Relaxed structures from a DFT study of interstitial Mg in HfO2 (P21/c)

They can include metastable forms and reference structures, such as a clean host or a free molecule. Learned potentials proposed many of the starting structures, and made any amorphous part.

A periodic cell (Hf24MgO48, charge -1, atomic moments summing to 0.8 μB), relaxed in r2SCAN:
73
Lattice="5.9776 -5.1817 -5.2301 5.9776 5.1817 -5.2301 3.3847 0 10.4407" pbc="T T T"
O 8.471 0.877 -7.033
Hf 10.209 -0.185 -6.723
Hf 7.307 2.383 -6.332
O 8.954 -1.747 -6.048
Mg 7.132 -2.764 -5.731
O 10.81 1.245 -5.308
O 11.299 -1.265 -5.118
O 6.327 3.959 -5.131
O 6.112 -1.225 -5.011
O 8.03 1.728 -4.405
O 8.062 -3.491 -4.208
Hf 9.759 -2.427 -4.128
Hf 9.746 2.8 -4.12
Hf 6.883 0.199 -3.686
Hf 11.963 0.203 -3.671
O 8.6 -0.872 -3.429
O 5.344 1.304 -2.736
O 10.374 1.324 -2.719
O 5.27 -3.826 -2.634
O 10.868 -1.384 -2.476
O 5.787 3.854 -2.489
O 5.767 -1.333 -2.439
O 7.613 0.837 -1.786
O 2.432 0.956 -1.803
O 7.567 -4.37 -1.72
O 12.628 0.805 -1.736
Hf 9.313 -0.256 -1.519
Hf 4.175 -0.223 -1.531
Hf 14.433 -0.181 -1.476
Hf 6.409 2.348 -1.093
Hf 6.448 -2.814 -1.025
O 8.203 -1.761 -0.783
O 3.045 -1.721 -0.786
O 8.104 3.43 -0.803
O 4.828 1.248 -0.134
O 9.938 1.214 -0.121
O 5.348 -1.271 0.14
O 10.606 -1.316 0.201
O 7.141 -3.491 0.839
O 7.144 1.68 0.789
O 12.195 1.826 0.84
Hf 8.993 -2.492 1.141
Hf 8.826 2.809 1.097
Hf 6.039 0.159 1.535
Hf 11.056 0.328 1.488
Hf 0.853 0.214 1.59
O 12.858 -0.734 1.72
O 2.591 -0.898 1.838
O 7.756 -0.918 1.833
O 7.626 4.23 1.84
Hf 11.826 -2.448 2.417
O 9.226 -4.042 2.477
O 4.474 1.292 2.485
O 9.511 1.336 2.486
O 4.922 -1.356 2.732
O 9.991 3.805 2.716
O 10.093 -1.322 2.759
O 6.78 0.837 3.409
Hf 8.469 -0.279 3.703
Hf 3.326 -0.248 3.703
Hf 5.541 -2.805 4.141
Hf 5.601 2.331 4.115
O 7.259 -1.743 4.435
O 7.323 3.399 4.407
O 3.996 1.235 5.046
O 9.175 1.241 5.064
O 9.005 -3.954 5.257
O 4.394 -1.288 5.31
O 6.446 1.609 5.982
Hf 8.2 2.774 6.2
Hf 7.972 -2.355 6.374
Hf 4.972 0.207 6.767
O 6.794 -0.861 7.084

A periodic cell (Hf48MgO96, charge +2), relaxed in r2SCAN:
145
Lattice="-4.249 10.3634 -5.2171 -4.249 -10.3634 -5.2171 -6.8419 0 10.4537" pbc="T T T"
Hf -7.66 0.153 -8.917
Mg -6.69 2.786 -7.956
O -8.683 -1.333 -7.717
O -6.884 1.001 -7.056
O -6.853 -4.31 -7.018
Hf -10.297 -0.25 -6.748
Hf -8.032 -2.81 -6.295
Hf -8.272 2.309 -6.052
O -6.334 3.427 -6.099
O -6.336 -1.675 -6.018
O -4.498 1.275 -5.352
O -4.454 -9.11 -5.309
O -4.482 -3.902 -5.344
O -4.478 6.452 -5.331
O -9.714 1.182 -5.232
O -9.106 -1.272 -5.102
O -7.273 -3.467 -4.413
O -7.32 1.695 -4.369
O -7.282 6.89 -4.422
Hf -5.586 -7.578 -4.137
Hf -10.677 -2.378 -4.125
Hf -5.57 -2.36 -4.139
Hf -5.56 2.803 -4.147
Hf -5.585 7.98 -4.136
Hf -8.451 -4.969 -3.69
Hf -3.353 -4.886 -3.737
Hf -3.345 0.224 -3.702
Hf -8.457 5.403 -3.672
Hf -3.337 5.404 -3.69
Hf -8.487 0.154 -3.625
O -6.692 -6.048 -3.397
O -11.853 -0.856 -3.402
O -6.749 -0.885 -3.396
O -6.746 4.302 -3.439
O -4.972 -9.055 -2.673
O -4.907 -3.872 -2.733
O -10.004 -3.846 -2.717
O -10.032 1.343 -2.682
O -4.921 1.336 -2.738
O -4.915 6.517 -2.726
O -4.296 -6.623 -2.488
O -9.55 -1.34 -2.475
O -4.428 -1.348 -2.5
O -4.429 3.844 -2.509
O -9.555 3.854 -2.49
O -7.707 -4.33 -1.781
O -2.581 -4.309 -1.833
O -7.71 0.839 -1.776
O -12.838 0.874 -1.76
O -2.61 0.873 -1.806
O -7.716 6.046 -1.802
Hf -6.014 -5.399 -1.519
Hf -11.123 -0.216 -1.515
Hf -5.98 -0.231 -1.513
Hf -5.986 4.97 -1.531
Hf -8.89 -2.81 -1.063
Hf -3.774 -2.814 -1.087
Hf -8.834 2.378 -1.115
Hf -3.782 2.377 -1.089
Hf -8.9 7.559 -1.081
O -7.152 -6.937 -0.794
O -12.297 -1.707 -0.783
O -7.171 -1.73 -0.801
O -2.065 -1.722 -0.81
O -7.134 3.448 -0.824
O -2.048 3.453 -0.8
O -7.18 8.618 -0.8
O -10.472 -3.908 -0.101
O -5.341 -3.945 -0.115
O -10.43 1.271 -0.122
O -5.342 1.253 -0.115
O -5.343 6.431 -0.111
O -10.464 6.454 -0.1
O -9.982 -6.425 0.128
O -4.859 -1.267 0.116
O -9.983 -1.24 0.128
O -4.841 3.928 0.118
O -9.888 3.974 0.079
O -4.895 -6.461 0.155
O -13.271 -3.442 0.828
O -8.156 -3.448 0.82
O -3.04 1.714 0.809
O -8.158 1.753 0.816
O -8.144 6.924 0.815
O -8.199 -8.615 0.852
O -13.253 1.788 0.875
Hf -11.326 2.822 0.96
Hf -11.556 -2.354 1.102
Hf -6.435 -2.37 1.088
Hf -6.421 2.816 1.091
Hf -6.513 -7.545 1.163
Hf -9.351 -4.939 1.535
Hf -9.307 0.22 1.537
Hf -4.23 0.213 1.527
Hf -9.289 5.431 1.542
O -7.628 -6.011 1.812
O -7.606 -0.858 1.804
O -2.515 -0.888 1.809
O -12.754 -0.839 1.826
O -12.668 4.313 1.775
O -7.582 4.332 1.807
O -10.903 -3.821 2.509
O -5.782 -3.839 2.499
O -5.788 1.343 2.498
O -10.916 1.384 2.486
O -10.89 6.527 2.512
O -10.405 -6.505 2.747
O -10.437 -1.295 2.738
O -5.304 -1.332 2.731
O -5.278 3.848 2.734
O -10.378 3.871 2.703
O -10.412 9.038 2.74
O -8.593 -4.293 3.431
O -8.597 0.876 3.421
O -3.498 0.853 3.433
O -8.568 6.069 3.426
Hf -11.982 -5.393 3.711
Hf -6.86 -5.35 3.683
Hf -11.993 -0.192 3.709
Hf -6.864 -0.204 3.702
Hf -11.929 5.024 3.719
Hf -6.852 4.972 3.705
Hf -9.751 -7.965 4.143
Hf -9.758 -2.774 4.13
Hf -9.748 2.39 4.139
Hf -4.654 2.376 4.144
Hf -9.747 7.567 4.147
O -7.988 -6.91 4.394
O -8.041 -1.702 4.421
O -8.04 3.474 4.421
O -6.226 1.261 5.115
O -10.851 -1.236 5.338
O -5.724 -1.246 5.342
O -10.866 3.941 5.331
O -10.857 9.098 5.341
O -10.824 -6.425 5.367
O -9.009 -3.433 6.025
O -9.028 1.736 6.031
Hf -7.285 -2.353 6.309
Hf -7.3 2.812 6.313
Hf -5.091 0.213 6.764
O -8.468 -0.856 7.032
O -8.467 4.321 7.039
O -6.647 1.35 7.738
Hf -7.739 -0.21 8.92

A periodic cell (Hf48MgO96), relaxed in r2SCAN:
145
Lattice="-4.249 10.3634 -5.2171 -4.249 -10.3634 -5.2171 -6.8419 0 10.4537" pbc="T T T"
Hf -7.819 0.209 -8.819
O -8.749 -1.322 -7.689
O -6.856 -4.305 -7.022
O -6.932 0.864 -6.98
Hf -10.308 -0.208 -6.699
Hf -8.044 -2.815 -6.299
Hf -8.045 2.403 -6.272
O -6.338 -1.726 -6.01
O -6.316 3.482 -6.021
O -4.494 1.266 -5.362
O -4.512 -9.094 -5.307
O -4.502 -3.911 -5.335
O -9.608 1.257 -5.31
O -4.501 6.453 -5.321
O -9.12 -1.252 -5.126
O -7.308 -3.459 -4.406
O -7.284 1.75 -4.398
O -7.302 6.91 -4.395
Hf -5.595 -7.529 -4.144
Hf -10.662 -2.386 -4.14
Hf -5.583 -2.377 -4.122
Hf -5.56 2.829 -4.13
Hf -5.603 7.986 -4.128
Hf -8.472 -4.985 -3.691
Hf -3.38 -4.931 -3.691
Hf -8.443 0.217 -3.716
Hf -3.355 0.22 -3.693
Hf -8.471 5.396 -3.68
Hf -3.329 5.432 -3.698
O -6.748 -6.053 -3.417
O -11.84 -0.878 -3.412
O -6.718 -0.843 -3.44
O -6.746 4.323 -3.412
O -5.014 -8.989 -2.68
O -10.041 -3.875 -2.728
O -4.935 -3.841 -2.718
O -10.007 1.318 -2.727
O -4.911 1.344 -2.734
O -4.919 6.529 -2.72
O -9.469 -1.388 -2.58
O -4.431 -6.505 -2.491
O -4.427 -1.331 -2.49
O -9.557 3.845 -2.479
O -4.438 3.857 -2.489
O -7.702 -4.371 -1.821
O -2.622 -4.29 -1.789
O -7.717 0.847 -1.805
O -2.607 0.883 -1.805
O -7.73 6.055 -1.79
O -12.812 0.817 -1.651
Hf -10.98 -0.29 -1.562
Hf -6.003 -5.417 -1.509
Hf -5.999 -0.222 -1.524
Hf -6.011 4.964 -1.522
Hf -8.855 -2.849 -1.117
Hf -3.803 -2.797 -1.074
Hf -8.889 2.36 -1.088
Hf -3.79 2.382 -1.085
Hf -8.914 7.565 -1.077
O -12.22 -1.828 -0.895
O -7.081 -1.798 -0.858
O -7.184 -6.923 -0.783
O -2.08 -1.715 -0.797
O -7.184 3.461 -0.804
O -2.071 3.477 -0.813
O -7.195 8.636 -0.795
O -10.438 -3.948 -0.111
O -5.335 -3.95 -0.107
O -5.361 1.254 -0.117
O -10.512 1.378 -0.145
O -5.357 6.435 -0.119
O -9.664 -1.336 -0.012
O -9.989 -6.448 0.139
O -4.875 -6.447 0.137
O -4.851 -1.25 0.137
O -4.881 3.919 0.121
O -9.967 3.999 0.129
Mg -12.045 0.413 0.739
O -8.106 -3.516 0.782
O -13.265 -3.424 0.822
O -8.18 1.709 0.792
O -3.057 1.732 0.809
O -8.149 6.915 0.817
O -8.17 -8.647 0.86
O -13.324 1.778 0.888
Hf -11.472 -2.306 0.996
Hf -6.447 -7.562 1.111
Hf -6.436 -2.382 1.079
Hf -6.463 2.795 1.088
Hf -11.512 3.015 1.121
Hf -9.331 -4.948 1.534
Hf -9.357 0.146 1.485
Hf -4.234 0.226 1.532
Hf -9.3 5.442 1.548
O -7.624 -6.065 1.835
O -7.619 -0.916 1.823
O -2.508 -0.845 1.81
O -7.617 4.307 1.817
O -12.733 4.393 1.841
O -12.908 -0.873 1.864
O -11.033 1.322 2.398
O -10.874 -3.833 2.507
O -5.782 -3.845 2.5
O -5.816 1.332 2.502
O -10.893 6.531 2.518
O -10.412 -6.519 2.747
O -10.459 -1.316 2.75
O -5.31 -1.328 2.747
O -5.306 3.831 2.74
O -10.415 3.862 2.749
O -10.416 9.036 2.761
O -8.567 -4.271 3.412
O -8.642 0.864 3.394
O -3.518 0.863 3.445
O -8.596 6.019 3.443
Hf -11.973 -5.38 3.695
Hf -6.87 -5.367 3.69
Hf -6.894 -0.212 3.699
Hf -11.99 5.005 3.743
Hf -6.865 4.956 3.713
Hf -12.033 -0.225 3.752
Hf -9.777 -2.797 4.135
Hf -9.753 2.371 4.142
Hf -9.769 -7.974 4.16
Hf -4.672 2.374 4.163
Hf -9.743 7.557 4.163
O -8.066 -1.696 4.44
O -8.044 3.443 4.428
O -8.073 -6.839 4.464
O -6.23 -3.888 5.115
O -6.233 1.252 5.128
O -10.85 -6.42 5.352
O -10.871 -1.247 5.356
O -5.737 -1.242 5.364
O -10.841 3.943 5.353
O -10.875 9.127 5.364
O -9.036 -3.441 6.039
O -9.026 1.723 6.032
Hf -7.31 -2.364 6.321
Hf -7.298 2.803 6.325
Hf -5.065 0.194 6.798
O -8.478 -0.858 7.05
O -8.467 4.321 7.029
O -6.621 1.339 7.756
Hf -7.743 -0.217 8.939

A periodic cell (Hf48MgO96, charge -2), relaxed in r2SCAN:
145
Lattice="-4.249 10.3634 -5.2171 -4.249 -10.3634 -5.2171 -6.8419 0 10.4537" pbc="T T T"
Hf -7.622 0.347 -8.92
Hf -6.86 -2.399 -8.015
O -8.632 -1.25 -7.711
O -6.887 -4.208 -7.031
O -6.854 0.914 -7.035
Hf -10.23 -0.24 -6.736
Hf -8.047 2.395 -6.3
O -6.404 -1.711 -6.015
O -6.344 3.493 -6.02
Mg -8.187 -2.759 -5.757
O -4.478 6.442 -5.393
O -4.495 -9.099 -5.344
O -4.507 -3.898 -5.349
O -4.492 1.243 -5.346
O -9.605 1.279 -5.328
O -9.201 -1.206 -5.037
O -7.292 1.709 -4.427
O -7.283 6.877 -4.419
O -7.267 -3.491 -4.214
Hf -5.584 -7.511 -4.126
Hf -10.715 -2.369 -4.092
Hf -5.589 -2.382 -4.129
Hf -5.595 2.81 -4.128
Hf -5.462 7.914 -4.072
Hf -3.354 -4.938 -3.702
Hf -8.47 0.224 -3.689
Hf -3.361 0.212 -3.709
Hf -8.442 5.403 -3.676
Hf -3.478 5.427 -3.678
Hf -8.492 -4.97 -3.645
O -6.76 -6.065 -3.374
O -11.873 -0.832 -3.395
O -6.738 -0.85 -3.416
O -6.808 4.237 -3.379
O -5.207 6.344 -2.752
O -4.96 -8.944 -2.703
O -10.041 -3.833 -2.665
O -4.905 -3.833 -2.715
O -10.027 1.336 -2.717
O -4.92 1.321 -2.733
O -4.416 -6.472 -2.493
O -9.551 -1.333 -2.489
O -4.418 -1.33 -2.492
O -9.555 3.836 -2.485
O -4.456 3.812 -2.487
O -2.588 -4.28 -1.822
O -12.844 0.89 -1.771
O -7.719 0.865 -1.787
O -2.601 0.878 -1.813
O -7.745 -4.361 -1.719
O -7.785 6.005 -1.744
Hf -5.998 -5.383 -1.504
Hf -11.101 -0.19 -1.514
Hf -5.989 -0.214 -1.525
Hf -5.993 4.997 -1.476
Hf -8.872 -2.793 -1.084
Hf -3.745 -2.797 -1.055
Hf -8.88 2.386 -1.074
Hf -3.79 2.376 -1.086
Hf -8.894 7.564 -1.074
O -7.171 -6.908 -0.79
O -12.224 -1.736 -0.833
O -7.129 -1.741 -0.822
O -2.009 -1.713 -0.774
O -7.171 3.437 -0.782
O -2.092 3.502 -0.794
O -7.19 8.632 -0.789
O -10.397 -3.945 -0.111
O -5.345 -3.909 -0.115
O -10.479 1.304 -0.105
O -5.34 1.254 -0.115
O -10.474 6.454 -0.11
O -5.433 6.402 0.014
O -9.987 -6.443 0.143
O -4.873 -6.421 0.122
O -9.845 -1.169 0.058
O -4.838 -1.245 0.127
O -9.968 3.949 0.12
O -4.842 3.908 0.143
O -8.157 -8.627 0.832
O -13.122 -3.546 0.762
O -8.15 -3.41 0.843
O -8.151 1.746 0.825
O -3.022 1.715 0.801
O -13.304 1.867 0.819
O -8.197 6.947 0.846
Hf -11.38 -2.349 1.029
Hf -6.424 -7.553 1.092
Hf -6.418 -2.356 1.095
Hf -11.542 2.84 1.087
Hf -6.426 2.804 1.092
Hf -9.3 -4.958 1.531
Hf -9.328 0.243 1.532
Hf -4.165 0.205 1.546
Hf -9.319 5.406 1.531
O -12.646 -0.638 1.67
O -7.591 -6.038 1.803
O -2.472 -0.89 1.837
O -7.575 -0.829 1.797
O -7.59 4.327 1.811
O -12.707 4.362 1.801
O -10.822 -3.864 2.499
O -5.784 -3.834 2.49
O -5.757 1.336 2.503
O -10.888 1.379 2.512
O -10.873 6.537 2.491
O -10.422 -6.494 2.742
O -10.307 -1.279 2.714
O -5.29 -1.33 2.742
O -10.401 3.872 2.73
O -5.306 3.842 2.757
O -10.41 9.044 2.757
O -8.556 -4.298 3.431
O -8.567 0.904 3.43
O -3.462 0.864 3.44
O -8.565 6.05 3.413
Hf -12.017 -5.372 3.685
Hf -6.847 -5.378 3.696
Hf -11.969 -0.215 3.668
Hf -6.866 -0.199 3.698
Hf -11.978 4.97 3.702
Hf -6.859 4.967 3.72
Hf -9.759 -7.948 4.137
Hf -9.768 -2.792 4.121
Hf -9.719 7.556 4.13
Hf -9.775 2.385 4.151
Hf -4.639 2.369 4.153
O -8.031 -6.875 4.4
O -8.039 -1.706 4.418
O -8.058 3.481 4.44
O -6.217 1.268 5.114
O -10.865 -6.404 5.34
O -10.858 -1.257 5.323
O -10.893 3.915 5.325
O -5.739 -1.238 5.355
O -10.692 9.072 5.422
O -9.025 -3.436 6.022
O -9.029 1.723 6.037
Hf -7.3 -2.363 6.308
Hf -7.329 2.841 6.33
Hf -5.09 0.24 6.763
O -8.473 -0.863 7.041
O -8.516 4.311 7.071
O -6.655 1.357 7.723
Hf -7.737 -0.219 8.939

A periodic cell (Hf48MgO96, charge -1, atomic moments summing to 0.8 μB), relaxed in r2SCAN:
145
Lattice="-4.249 10.3634 -5.2171 -4.249 -10.3634 -5.2171 -6.8419 0 10.4537" pbc="T T T"
Hf -7.774 0.226 -8.829
O -8.698 -1.326 -7.742
O -6.857 -4.325 -7.032
O -6.901 0.863 -7.016
Hf -10.289 -0.221 -6.692
Hf -8.046 -2.815 -6.3
Hf -8.047 2.398 -6.269
O -6.286 -1.749 -6.091
O -6.323 3.483 -6.025
O -4.513 -9.092 -5.297
O -4.495 -3.939 -5.333
O -9.619 1.28 -5.348
O -4.513 1.256 -5.339
O -4.49 6.458 -5.331
O -9.013 -1.269 -5.226
O -7.272 -3.462 -4.426
O -7.306 1.762 -4.419
O -7.301 6.903 -4.402
Hf -5.616 -7.53 -4.127
Hf -5.58 -2.362 -4.141
Hf -10.63 -2.32 -4.104
Hf -5.604 2.813 -4.126
Hf -5.597 7.989 -4.132
Hf -3.38 -4.955 -3.682
Hf -8.491 -4.938 -3.683
Hf -8.502 0.158 -3.734
Hf -3.384 0.22 -3.687
Hf -8.479 5.401 -3.671
Hf -3.37 5.404 -3.688
O -12.171 -1.045 -3.493
O -6.646 -0.805 -3.472
O -6.769 -6.044 -3.403
O -6.755 4.327 -3.401
O -4.981 -8.993 -2.698
O -10.056 -3.929 -2.699
O -4.936 -3.835 -2.718
O -10.029 1.377 -2.709
O -4.925 1.362 -2.716
O -4.929 6.528 -2.722
O -9.058 -1.493 -2.582
O -4.451 -6.501 -2.487
O -4.417 -1.333 -2.479
O -9.554 3.855 -2.468
O -4.447 3.866 -2.476
Hf -10.917 -0.422 -2.062
O -7.724 -4.317 -1.796
O -2.619 -4.296 -1.799
O -12.862 0.846 -1.75
O -7.736 0.86 -1.798
O -2.637 0.878 -1.792
O -7.721 6.067 -1.802
Hf -6.031 -5.391 -1.512
Hf -6.032 -0.222 -1.534
Hf -6.021 4.966 -1.5
Hf -8.912 -2.801 -1.07
Hf -3.807 -2.799 -1.075
Hf -8.921 2.339 -1.072
Hf -3.817 2.378 -1.076
Hf -8.893 7.557 -1.042
O -7.203 -6.899 -0.785
O -12.327 -1.662 -0.757
O -7.144 -1.728 -0.762
O -2.08 -1.72 -0.795
O -7.208 3.458 -0.792
O -2.087 3.466 -0.8
O -7.19 8.655 -0.8
O -10.504 -3.936 -0.074
O -5.359 -3.928 -0.1
O -5.372 1.248 -0.11
O -10.495 6.445 -0.098
O -5.324 6.417 -0.113
Mg -12.27 0.196 0.043
O -10.53 1.251 -0.046
O -9.993 -6.438 0.133
O -4.884 -6.429 0.129
O -9.979 -1.275 0.118
O -4.853 -1.258 0.138
O -9.992 3.937 0.142
O -4.894 3.914 0.136
O -8.16 -8.669 0.834
O -8.145 -3.485 0.837
O -13.282 -3.437 0.839
O -13.267 1.679 0.816
O -8.17 1.699 0.807
O -3.065 1.727 0.816
O -8.144 6.852 0.784
Hf -6.442 -7.562 1.092
Hf -11.52 -2.441 1.089
Hf -6.438 -2.376 1.103
Hf -6.453 2.8 1.099
Hf -11.525 2.884 1.131
Hf -9.32 -4.971 1.543
Hf -9.336 0.203 1.528
Hf -4.234 0.213 1.537
Hf -9.313 5.434 1.538
O -12.708 -0.772 1.719
O -7.625 -6.071 1.835
O -7.63 -0.883 1.826
O -2.501 -0.854 1.812
O -12.753 4.322 1.835
O -7.641 4.277 1.838
O -10.902 -3.865 2.521
O -5.793 -3.852 2.518
O -10.925 1.346 2.513
O -5.816 1.321 2.506
O -10.904 6.525 2.507
O -10.427 -6.509 2.74
O -10.459 -1.345 2.727
O -5.314 -1.335 2.743
O -5.309 3.818 2.738
O -10.434 3.858 2.755
O -8.598 -4.315 3.438
O -8.617 0.863 3.429
O -3.504 0.87 3.431
O -8.589 6.068 3.435
Hf -12.003 -5.396 3.713
Hf -6.873 -5.394 3.713
Hf -11.998 -0.202 3.711
Hf -6.89 -0.224 3.709
Hf -11.99 4.99 3.724
Hf -6.866 4.964 3.697
Hf -9.801 -7.959 4.134
Hf -9.755 7.582 4.147
Hf -9.783 -2.811 4.153
Hf -9.778 2.375 4.155
Hf -4.666 2.365 4.156
O -8.089 -1.719 4.424
O -8.066 3.458 4.431
O -8.071 -6.885 4.456
O -6.253 1.268 5.121
O -10.85 -1.249 5.343
O -5.808 -1.247 5.333
O -10.859 -6.445 5.358
O -10.862 3.936 5.358
O -10.862 9.139 5.361
O -9.044 -3.456 6.047
O -9.047 1.727 6.044
Hf -7.332 -2.369 6.322
Hf -7.33 2.818 6.311
Hf -5.161 0.223 6.772
O -8.506 -0.855 7.039
O -8.489 4.318 7.033
O -6.713 1.365 7.762
O -6.239 -1.327 7.98
Hf -7.772 -0.208 8.942

A periodic cell (Hf48MgO96, charge +1, atomic moments summing to 0.7 μB), relaxed in r2SCAN:
145
Lattice="-4.249 10.3634 -5.2171 -4.249 -10.3634 -5.2171 -6.8419 0 10.4537" pbc="T T T"
Hf -7.824 0.232 -8.782
O -8.724 -1.322 -7.702
O -6.867 -4.31 -7.017
O -6.922 0.868 -6.991
Hf -10.323 -0.222 -6.697
Hf -8.039 -2.809 -6.295
Hf -8.051 2.422 -6.271
O -6.318 -1.725 -6.061
O -6.319 3.485 -6.022
O -4.527 -9.088 -5.295
O -4.5 -3.921 -5.328
O -9.609 1.261 -5.323
O -4.504 1.266 -5.337
O -4.485 6.466 -5.322
O -9.128 -1.253 -5.158
O -7.304 -3.446 -4.411
O -7.278 1.768 -4.413
O -7.31 6.908 -4.397
Hf -10.658 -2.442 -4.164
Hf -5.62 -7.529 -4.132
Hf -5.578 -2.369 -4.137
Hf -5.568 2.828 -4.126
Hf -5.607 7.986 -4.127
Hf -8.482 -4.969 -3.682
Hf -3.381 -4.947 -3.681
Hf -8.421 0.225 -3.75
Hf -3.368 0.219 -3.682
Hf -8.483 5.401 -3.676
Hf -3.363 5.408 -3.682
O -11.832 -0.895 -3.456
O -6.675 -0.808 -3.464
O -6.766 -6.038 -3.405
O -6.755 4.326 -3.409
O -5.018 -8.985 -2.675
O -10.059 -3.904 -2.722
O -4.942 -3.836 -2.717
O -10.006 1.326 -2.737
O -4.921 1.354 -2.715
O -4.932 6.529 -2.714
O -9.292 -1.393 -2.649
O -4.453 -6.498 -2.489
O -4.427 -1.333 -2.482
O -9.568 3.837 -2.47
O -4.445 3.863 -2.482
O -7.748 -4.333 -1.796
O -2.624 -4.293 -1.796
Hf -10.858 -0.368 -1.769
O -7.749 0.847 -1.798
O -2.618 0.879 -1.792
O -7.745 6.043 -1.79
O -12.837 0.824 -1.712
Hf -6.032 -5.389 -1.509
Hf -6.018 -0.222 -1.523
Hf -6.029 4.957 -1.52
Hf -8.924 -2.812 -1.088
Hf -3.806 -2.798 -1.075
Hf -8.914 2.359 -1.077
Hf -3.811 2.374 -1.076
Hf -8.928 7.545 -1.073
O -7.197 -6.91 -0.786
O -7.181 -1.724 -0.804
O -2.073 -1.72 -0.795
O -7.211 3.442 -0.806
O -2.095 3.474 -0.796
O -7.204 8.611 -0.81
O -12.322 -1.616 -0.718
O -10.506 -3.927 -0.083
O -5.366 -3.925 -0.104
O -10.59 1.156 -0.096
O -5.382 1.252 -0.107
O -10.483 6.426 -0.089
O -5.356 6.426 -0.115
O -9.996 -6.437 0.135
O -4.885 -6.431 0.131
O -9.941 -1.283 0.118
O -4.878 -1.255 0.131
Mg -12.423 0.198 0.129
O -10.004 3.905 0.146
O -4.909 3.918 0.127
O -8.163 -8.653 0.846
O -8.163 -3.481 0.81
O -13.268 -3.438 0.845
O -8.212 1.717 0.805
O -3.078 1.733 0.823
O -8.156 6.882 0.808
O -13.318 1.712 0.86
Hf -6.447 -7.56 1.095
Hf -11.517 -2.443 1.114
Hf -6.456 -2.38 1.087
Hf -6.463 2.799 1.097
Hf -11.553 2.888 1.143
Hf -9.324 -4.972 1.543
Hf -9.328 0.198 1.549
Hf -4.246 0.216 1.535
Hf -9.335 5.414 1.551
O -7.628 -6.067 1.833
O -7.628 -0.879 1.826
O -12.745 -0.789 1.769
O -2.509 -0.847 1.812
O -12.748 4.333 1.838
O -7.643 4.293 1.828
O -10.9 -3.862 2.527
O -5.807 -3.854 2.508
O -10.928 1.35 2.502
O -5.824 1.329 2.507
O -10.904 6.53 2.521
O -10.432 -6.512 2.744
O -10.464 -1.341 2.731
O -5.323 -1.34 2.742
O -5.317 3.829 2.735
O -10.432 3.867 2.755
O -10.415 9.038 2.761
O -8.596 -4.311 3.435
O -8.612 0.861 3.434
O -3.529 0.855 3.448
O -8.583 6.085 3.434
Hf -12.003 -5.392 3.717
Hf -6.887 -5.403 3.712
Hf -12.005 -0.193 3.723
Hf -6.878 -0.218 3.72
Hf -11.994 4.998 3.731
Hf -6.879 4.96 3.705
Hf -9.813 -7.948 4.141
Hf -9.769 -2.805 4.163
Hf -9.772 2.377 4.155
Hf -4.674 2.376 4.159
Hf -9.758 7.577 4.167
O -8.055 -1.72 4.437
O -8.059 3.458 4.432
O -8.079 -6.898 4.458
O -6.231 1.251 5.138
O -10.855 -1.245 5.346
O -10.863 -6.434 5.353
O -5.741 -1.257 5.368
O -10.851 3.946 5.357
O -10.856 9.148 5.378
O -9.036 -3.451 6.049
O -9.036 1.725 6.045
Hf -7.316 -2.368 6.332
Hf -7.32 2.81 6.318
Hf -5.087 0.208 6.785
O -8.487 4.319 7.042
O -8.481 -0.859 7.052
O -6.646 1.347 7.75
Hf -7.755 -0.209 8.943

A periodic cell (Hf24MgO48, charge +1, atomic moments summing to 0.8 μB), relaxed in r2SCAN:
73
Lattice="5.9776 -5.1817 -5.2301 5.9776 5.1817 -5.2301 3.3847 0 10.4407" pbc="T T T"
O 8.468 0.853 -7.039
Hf 10.213 -0.216 -6.773
Hf 7.324 -2.789 -6.305
Hf 7.31 2.375 -6.321
O 9.052 -1.726 -6.044
O 10.849 1.249 -5.368
O 11.369 -1.257 -5.128
O 6.251 -1.243 -5.109
O 6.205 3.929 -5.128
O 8.052 -3.443 -4.412
O 8.04 1.721 -4.426
Hf 9.78 -2.389 -4.161
Hf 9.766 2.784 -4.177
Hf 6.893 0.207 -3.697
Hf 11.998 0.233 -3.733
O 8.653 -0.863 -3.425
O 10.434 1.304 -2.754
O 5.301 -3.846 -2.739
O 5.327 1.336 -2.73
O 11.029 -1.435 -2.503
O 5.816 -1.335 -2.514
O 5.799 3.838 -2.512
O 7.606 -4.335 -1.811
O 7.639 0.849 -1.79
O 12.767 0.848 -1.831
O 2.51 0.87 -1.783
Hf 9.348 -0.224 -1.55
Hf 4.222 -0.221 -1.546
Hf 14.5 -0.152 -1.53
Hf 6.448 -2.807 -1.115
Hf 6.463 2.378 -1.094
O 8.227 3.427 -0.873
O 3.056 -1.741 -0.827
O 8.19 -1.749 -0.819
O 4.892 1.25 -0.11
O 10.027 1.213 -0.146
O 5.36 -1.263 0.068
O 10.456 -1.272 0.134
O 7.135 -3.407 0.818
O 12.286 1.749 0.792
O 7.197 1.774 0.833
Hf 9.179 2.869 0.874
Hf 8.841 -2.36 1.129
Hf 0.899 0.215 1.522
Hf 5.964 0.157 1.483
Hf 11.139 0.223 1.528
O 2.62 -0.869 1.766
O 12.851 -0.864 1.759
O 7.707 -0.826 1.8
O 7.767 4.324 1.772
O 9.543 -3.824 2.531
O 4.409 1.308 2.522
O 9.52 1.393 2.477
Mg 7.178 2.658 2.542
O 4.944 -1.353 2.642
O 10.028 -1.307 2.727
O 10.095 3.864 2.707
O 6.732 0.952 3.391
Hf 3.362 -0.218 3.637
Hf 8.482 -0.212 3.698
Hf 5.619 -2.813 4.091
Hf 5.359 2.318 4.345
O 7.293 3.407 4.348
O 7.361 -1.747 4.369
O 9.137 -3.915 5.116
O 9.108 1.256 5.099
O 4.718 -1.196 5.187
O 3.872 1.236 5.188
O 6.281 1.737 6.069
Hf 8.047 -2.366 6.298
Hf 8.05 2.794 6.295
Hf 5.122 0.182 6.785
O 6.883 -0.862 7.017
